Crystal record: FePd2Cu (P4/mmm)

The starting structure is a calculated one, made by putting other elements into a structure from the Materials Project or the Crystallography Open Database and relaxing it with the learned potential PET-OMat.

How was it computed?
r2SCAN: meta-GGA DFT, gave the structure
HSE06: hybrid DFT, at the r2SCAN geometry
PBEsol: plane-wave DFT, relaxed for itself

Computing times, on virtual CPUs of a shared AMD EPYC server
Method | k-points | One run
r2SCAN | 13×13×5 | 48 s on 1 CPU
PBEsol | 13×13×5 | 29 s on 1 CPU
r2SCAN (second run) | 13×13×5 | 29 s on 1 CPU
HSE06 | 12×12×5 | 45 s on 8 CPUs
PBEsol+DMFT (w2dynamics) | 12×12×6 | not given
One run is the wall time to compute the 4-atom cell from scratch, at fixed geometry with those k-points, plus any analysis of its bands, orbitals and charges, which differs between methods. DMFT's k-points and times are for primitive cells, which can have fewer atoms, and one run covers its bands and all the iterations of its loop.

r2SCAN tends to overstate a metal's moments. HSE06 tends to make a metal's bands too wide and its moments too large, so a GGA is often nearer to measurement. Bulk FePd2Cu was computed with parallel spins. At its relaxed geometry under PBEsol, the lower of two antiparallel starts ends within 15 meV per magnetic atom, so the true order is left open.

Where are the atoms?
{"space_group": "P4/mmm (No. 123)", "abc_angstrom": [2.777, 2.777, 7.004], "angles": [90, 90, 90], "sites": [["Fe", "1a", 0, 0, 0], ["Cu", "1b", 0, 0, 0.5], ["Pd", "2h", 0.5, 0.5, 0.251]]}

What does the calculation predict?
Property | r2SCAN | HSE06 | PBEsol
Formation energy (eV/atom) | −0.138 | n/a | −0.077
Spin moment per atom (μB) | 0.94 | 0.97 | 0.87
Volume per atom (Å³) | 13.50 | n/a | 13.12
Bulk modulus (GPa) | n/a | n/a | 186

It has no band gap in r2SCAN, and the states at the Fermi level are mainly Fe d and Pd d. It has none in HSE06 either. The machine-learned potential SevenNet-0 disagrees on the bulk modulus, giving 138 GPa. Dynamical mean-field theory (PBEsol+DMFT in w2dynamics; U = 6.6 eV and J = 0.82 eV on Fe d; U = 5.1 eV and J = 0.7 eV on Pd d) describes the paramagnet at 600 K. Such results depend on U and J. The paramagnet is a metal whose carriers scatter strongly off the large moments of Fe, so no mass enhancement is given. It has unscreened d moments of up to 2.9 μB.

What is known of its stability?
At 0 K, PBEsol finds no imaginary vibration at the zone centre, though the machine-learned potential SevenNet-0 finds it unstable, with imaginary vibration in a supercell of 16 atoms (down to 45i cm⁻¹).